Crystal record: Sr3PbF8 (Pm-3m)

Sr3PbF8 was modelled from PbF2 (Fm-3m) by replacing 75% of the Pb by Sr in an ordered pattern.

How was it computed?
PBEsol: plane-wave DFT (VASP), gave the structure
HSE06@PBE: hybrid DFT (GPAW), at the PBEsol geometry

Computing times, on virtual CPUs of a shared server
Method | k-points | One run
PBEsol (VASP) | 5×5×5 | not given
HSE06@PBE (GPAW) | 3×3×3 | 75 s on 4 CPUs
One run is the wall time to compute the 12-atom cell from scratch, at fixed geometry with those k-points, plus any analysis of its bands, orbitals and charges, which differs between methods.

The HSE06@PBE k-mesh misses a band edge, which was reached by a step of 0.32 eV along the PBEsol bands. Spin-orbit coupling is left out of the properties listed below, though the crystal holds Pb. The thermal expansion is from quasi-harmonic theory to first order, for the perfect crystal. Against 85 measured crystals, PBEsol's mean coefficient was typically 8% off in insulators and 12% in metals, mostly too low, and one time in ten a quarter off or more. The phonons were computed in supercells, with k-meshes of their own. The heat capacity is that of harmonic phonons and any free electrons at the static lattice, with the work of expansion. Against 97 measured crystals, PBEsol's heat capacity was typically 1.5% off, and one time in ten 5% or more.

Where are the atoms?
Cubic, Pm-3m (No. 221), with a = 5.799 Å
F 8g (0.247, 0.247, 0.247)
Sr 3d (0, 0, 1/2)
Pb 1b (1/2, 1/2, 1/2)

What does the calculation predict?
Property | PBEsol | HSE06@PBE
Band gap (eV) | 5.14 | 6.63
Formation energy (eV/atom) | −3.566 | n/a
Volume per atom (Å³) | 16.25 | n/a
Mean linear thermal expansion coefficient at 300 K (10⁻⁶/K) | 18.8 | n/a
Heat capacity at constant pressure at 300 K (J/(K·mol of atoms)) | 23.6 | n/a

In PBEsol the gap is indirect; the valence edge is mainly F p and Pb s; the conduction edge is mainly Pb p and F p.

What is known of its stability?
At 0 K, PBEsol finds no imaginary vibration at the zone centre.